Relaxed structures: Ir3Si

In Ir3Si, every Ir atom was replaced by Rh or Au. Each began in the structure of Ir3Si, and the atoms and the lattice relaxed within its symmetry.

Ir3Si (I4/mcm), relaxed in PBEsol:
{"group": "I4/mcm", "cell": {"a": 5.221, "c": 7.973}, "sites": [["Ir", "4a", 0, 0, 0.25], ["Ir", "8h", 0.1852, 0.3148, 0.5], ["Si", "4b", 0, 0.5, 0.25]]}

Au3Si (I4/mcm), unstable to distortion according to a learned potential, relaxed in PBEsol:
{"group": "I4/mcm", "cell": {"a": 5.628, "c": 8.404}, "sites": [["Au", "4a", 0, 0, 0.25], ["Au", "8h", 0.1838, 0.3162, 0.5], ["Si", "4b", 0, 0.5, 0.25]]}

Au3Si (I4/mcm), held on the lattice of Ir3Si, relaxed in PBEsol:
{"group": "I4/mcm", "cell": {"a": 5.221, "c": 7.973}, "sites": [["Au", "4a", 0, 0, 0.25], ["Au", "8h", 0.1913, 0.3087, 0.5], ["Si", "4b", 0, 0.5, 0.25]]}
